Relaxed structures: In3Al2As5

Films of In3Al2As5 with (11-20) faces were cut to different thicknesses. Each has the bulk's composition, and bare surfaces. Indices refer to the conventional cell of the ordered crystal (R3m). On the cubic axes of the simpler crystal in which Al and In aren't told apart, (11-20) is of the type {110}. The in-plane lattice was held at the bulk's, and all atoms relaxed.

The (11-20) surface of In3Al2As5 (R3m), 4.2 Å film, relaxed in r2SCAN:
20
Lattice="17.3421 0.0034 0 -1.0159 7.1936 0 0 0 15.0929" pbc="T T F"
As 6.47 2.412 6.135
As 2.339 6.611 6.131
As 16.538 3.612 6.171
As 13.665 0.846 6.447
As 9.695 5.326 6.412
In 4.185 1.667 7.199
Al 14.436 3.015 7.229
In 0.047 5.871 7.176
Al 11.497 0.241 7.332
In 7.348 4.585 7.303
In 7.856 0.988 7.79
Al 10.989 3.838 7.76
In 0.555 2.274 7.917
In 3.677 5.264 7.894
Al 13.928 6.612 7.864
As 13.157 4.443 8.646
As 10.203 1.729 8.68
As 17.045 0.016 8.922
As 2.847 3.015 8.962
As 5.962 6.009 8.958

The (11-20) surface of In3Al2As5 (R3m), 4.2 Å film, relaxed in PBEsol:
20
Lattice="17.2822 0.0001 0 -1.0138 7.1785 0 0 0 15.0929" pbc="T T F"
As 6.453 2.39 6.135
As 2.322 6.605 6.132
As 16.468 3.628 6.161
As 13.611 0.854 6.404
As 9.664 5.301 6.379
In 4.178 1.657 7.22
In 0.042 5.871 7.201
Al 11.462 0.224 7.342
Al 14.38 3.012 7.252
In 7.335 4.556 7.308
In 7.842 0.967 7.785
Al 10.955 3.814 7.751
Al 13.873 6.601 7.841
In 0.549 2.281 7.892
In 3.671 5.246 7.872
As 10.171 1.712 8.714
As 13.104 4.444 8.689
As 16.975 0.039 8.932
As 2.829 3.015 8.961
As 5.946 5.98 8.957

The (11-20) surface of In3Al2As5 (R3m), 6.3 Å film, relaxed in r2SCAN:
30
Lattice="17.3421 0.0034 0 -1.0159 7.1936 0 0 0 17.1857" pbc="T T F"
As 6.712 2.158 6.167
As 16.62 3.477 6.179
As 2.506 6.416 6.153
As 13.774 0.736 6.416
As 9.937 5.127 6.403
In 4.208 1.667 6.777
In 7.412 4.581 6.832
In 0.011 5.91 6.765
Al 11.492 0.226 7.02
Al 14.376 3.034 6.967
As 17.03 0.066 8.593
In 7.561 1.329 8.593
As 10.235 1.665 8.593
In 0.174 2.659 8.593
As 2.83 3.011 8.593
Al 10.698 4.171 8.593
As 13.178 4.463 8.593
In 3.32 5.62 8.593
As 5.983 5.935 8.593
Al 13.556 6.979 8.593
Al 11.492 0.226 10.166
Al 14.376 3.034 10.219
In 4.208 1.667 10.409
In 7.412 4.581 10.353
In 0.011 5.91 10.421
As 13.774 0.736 10.77
As 9.937 5.127 10.783
As 6.712 2.158 11.018
As 16.62 3.477 11.007
As 2.506 6.416 11.032

The (11-20) surface of In3Al2As5 (R3m), 6.3 Å film, relaxed in PBEsol:
30
Lattice="17.2822 0.0001 0 -1.0138 7.1785 0 0 0 17.1857" pbc="T T F"
As 6.69 2.145 6.169
As 16.578 3.458 6.174
As 2.503 6.397 6.155
As 13.738 0.722 6.397
As 9.907 5.107 6.388
In 4.193 1.659 6.802
In 0.016 5.891 6.788
In 7.388 4.562 6.854
Al 11.456 0.221 7.042
Al 14.335 3.019 6.991
As 16.961 0.067 8.593
In 7.525 1.338 8.593
As 10.189 1.677 8.593
In 0.156 2.662 8.593
As 2.808 3.016 8.593
Al 10.644 4.181 8.593
As 13.124 4.464 8.593
In 3.297 5.622 8.593
As 5.954 5.93 8.593
Al 13.483 6.979 8.593
Al 11.456 0.221 10.143
Al 14.335 3.019 10.195
In 7.388 4.562 10.331
In 4.193 1.659 10.383
In 0.016 5.891 10.397
As 13.738 0.722 10.789
As 9.907 5.107 10.797
As 6.69 2.145 11.016
As 16.578 3.458 11.011
As 2.503 6.397 11.031

The (11-20) surface of In3Al2As5 (R3m), 8.4 Å film, relaxed in r2SCAN:
40
Lattice="17.3421 0.0034 0 -1.0159 7.1936 0 0 0 19.2786" pbc="T T F"
As 6.731 2.167 6.085
As 16.578 3.493 6.115
As 2.494 6.419 6.071
As 9.941 5.13 6.443
As 13.78 0.733 6.469
In 4.278 1.606 6.848
In 0.048 5.861 6.856
In 7.449 4.52 6.963
Al 14.408 3.007 7.089
Al 11.538 0.187 7.176
In 7.643 1.244 8.402
In 0.282 2.571 8.375
In 3.408 5.521 8.393
Al 10.736 4.108 8.538
Al 13.634 6.909 8.534
As 2.897 2.947 8.614
As 17.089 0.017 8.657
As 10.276 1.626 8.675
As 13.201 4.42 8.671
As 6.029 5.889 8.658
As 13.709 0.824 10.608
As 6.537 2.292 10.621
As 16.582 3.614 10.622
As 9.768 5.223 10.603
Al 11.243 0.511 10.741
Al 14.142 3.312 10.745
As 2.389 6.544 10.665
In 3.916 1.925 10.886
In 7.135 4.841 10.876
In -0.226 6.168 10.904
Al 11.03 3.784 12.102
Al 13.9 6.604 12.19
In 7.957 0.923 12.315
In 0.556 2.265 12.423
In 3.77 5.203 12.43
As 10.449 1.533 12.835
As 13.272 4.329 12.81
As 3.002 2.822 13.207
As 6.224 5.763 13.194
As 16.07 7.09 13.163

The (11-20) surface of In3Al2As5 (R3m), 8.4 Å film, relaxed in PBEsol:
40
Lattice="17.2822 0.0001 0 -1.0138 7.1785 0 0 0 19.2786" pbc="T T F"
As 6.708 2.159 6.088
As 16.529 3.478 6.112
As 2.486 6.403 6.073
As 13.74 0.724 6.448
As 9.907 5.116 6.428
In 4.269 1.592 6.882
In 0.056 5.838 6.889
In 7.427 4.5 6.997
Al 14.372 2.988 7.131
Al 11.509 0.176 7.22
In 7.61 1.242 8.401
In 0.28 2.566 8.371
In 3.391 5.511 8.391
Al 10.683 4.111 8.536
Al 13.575 6.903 8.529
As 2.884 2.942 8.628
As 17.03 0.015 8.672
As 10.228 1.635 8.69
As 13.146 4.421 8.687
As 6.001 5.878 8.671
As 13.653 0.832 10.592
As 6.508 2.289 10.607
As 16.523 3.604 10.607
As 9.721 5.224 10.589
Al 11.19 0.522 10.743
Al 14.082 3.314 10.749
As 2.377 6.532 10.651
In 3.898 1.922 10.887
In 7.103 4.831 10.878
In -0.227 6.155 10.908
Al 11.002 3.765 12.059
Al 13.865 6.577 12.148
In 7.934 0.91 12.282
In 0.562 2.248 12.389
In 3.762 5.181 12.397
As 13.233 4.313 12.831
As 10.414 1.527 12.851
As 2.993 2.813 13.205
As 6.201 5.749 13.191
As 16.022 7.067 13.166
